Relaxed structures: Nb5Mo4

Films of Nb5Mo4 with (110) faces were cut to different thicknesses. Each has the bulk's composition, and bare surfaces. The in-plane lattice was held at the bulk's, and all atoms relaxed.

Nb5Mo4 (I4/mmm), relaxed in PBEsol:
{"group": "I4/mmm", "cell": {"a": 9.624, "c": 3.194}, "sites": [["Mo", "8h", 0.1683, 0.1683, 0.5], ["Nb", "2a", 0, 0, 0], ["Nb", "8i", 0, 0.3276, 0]]}

The (110) surface of Nb5Mo4 (I4/mmm), 6.8 Å film, relaxed in r2SCAN:
9
Lattice="3.2161 0 0 -1.608 6.8654 0 0 0 17.5838" pbc="T T F"
Mo 0 0 6.608
Nb 1.608 2.221 6.568
Nb 0 4.645 6.568
Nb 1.608 0 8.792
Mo 0 2.331 8.792
Mo 1.608 4.534 8.792
Mo 0 0 10.976
Nb 1.608 2.221 11.016
Nb 0 4.645 11.016

The (110) surface of Nb5Mo4 (I4/mmm), 6.8 Å film, relaxed in PBEsol:
9
Lattice="3.1936 0 0 -1.5968 6.8053 0 0 0 17.5838" pbc="T T F"
Mo 0 0 6.633
Nb 1.597 2.211 6.58
Nb 0 4.594 6.58
Nb 1.597 0 8.792
Mo 0 2.311 8.792
Mo 1.597 4.494 8.792
Mo 0 0 10.95
Nb 1.597 2.211 11.004
Nb 0 4.594 11.004

The (110) surface of Nb5Mo4 (I4/mmm), 13.6 Å film, relaxed in r2SCAN:
18
Lattice="3.2161 0 0 -1.608 6.8654 0 0 0 24.3917" pbc="T T F"
Mo 0 0 6.59
Nb 1.608 2.212 6.55
Nb 0 4.653 6.55
Mo 0 2.324 8.745
Mo 1.608 4.542 8.745
Nb 1.608 0 8.775
Nb 1.608 2.245 11.013
Nb 0 4.62 11.013
Mo 0 0 11.081
Mo 1.608 0 13.31
Nb 0 2.245 13.378
Nb 1.608 4.62 13.378
Nb 0 0 15.616
Mo 1.608 2.324 15.646
Mo 0 4.542 15.646
Mo 1.608 0 17.802
Nb 0 2.212 17.842
Nb 1.608 4.653 17.842

The (110) surface of Nb5Mo4 (I4/mmm), 13.6 Å film, relaxed in PBEsol:
18
Lattice="3.1936 0 0 -1.5968 6.8053 0 0 0 24.3917" pbc="T T F"
Mo 0 0 6.638
Nb 1.597 2.2 6.589
Nb 0 4.605 6.589
Nb 1.597 0 8.803
Mo 0 2.302 8.774
Mo 1.597 4.503 8.774
Nb 1.597 2.231 11.027
Nb 0 4.574 11.027
Mo 0 0 11.088
Mo 1.597 0 13.303
Nb 0 2.231 13.365
Nb 1.597 4.574 13.365
Nb 0 0 15.588
Mo 1.597 2.302 15.618
Mo 0 4.503 15.618
Mo 1.597 0 17.754
Nb 0 2.2 17.803
Nb 1.597 4.605 17.803

The (110) surface of Nb5Mo4 (I4/mmm), 20.4 Å film, relaxed in r2SCAN:
27
Lattice="3.2161 0 0 -1.608 6.8654 0 0 0 31.1996" pbc="T T F"
Nb 1.608 2.215 6.513
Nb 0 4.651 6.513
Mo 0 0 6.561
Nb 1.608 0 8.747
Mo 0 2.324 8.709
Mo 1.608 4.541 8.709
Mo 0 0 11.044
Nb 1.608 2.248 10.978
Nb 0 4.617 10.978
Mo 1.608 0 13.282
Nb 0 2.244 13.35
Nb 1.608 4.621 13.35
Nb 0 0 15.6
Mo 1.608 2.316 15.6
Mo 0 4.549 15.6
Nb 0 2.244 17.85
Nb 1.608 4.621 17.85
Mo 1.608 0 17.917
Mo 0 0 20.155
Nb 1.608 2.248 20.222
Nb 0 4.617 20.222
Nb 1.608 0 22.453
Mo 0 2.324 22.49
Mo 1.608 4.541 22.49
Mo 0 0 24.639
Nb 1.608 2.215 24.687
Nb 0 4.651 24.687

The (110) surface of Nb5Mo4 (I4/mmm), 20.4 Å film, relaxed in PBEsol:
27
Lattice="3.1936 0 0 -1.5968 6.8053 0 0 0 31.1996" pbc="T T F"
Mo 0 0 6.637
Nb 1.597 2.2 6.584
Nb 0 4.605 6.584
Nb 1.597 0 8.803
Mo 0 2.302 8.767
Mo 1.597 4.503 8.767
Nb 1.597 2.234 11.02
Nb 0 4.572 11.02
Mo 0 0 11.079
Mo 1.597 0 13.303
Nb 0 2.23 13.363
Nb 1.597 4.576 13.363
Nb 0 0 15.6
Mo 1.597 2.293 15.6
Mo 0 4.512 15.6
Nb 0 2.23 17.837
Nb 1.597 4.576 17.837
Mo 1.597 0 17.897
Mo 0 0 20.12
Nb 1.597 2.234 20.18
Nb 0 4.572 20.18
Nb 1.597 0 22.397
Mo 0 2.302 22.432
Mo 1.597 4.503 22.432
Mo 0 0 24.563
Nb 1.597 2.2 24.616
Nb 0 4.605 24.616
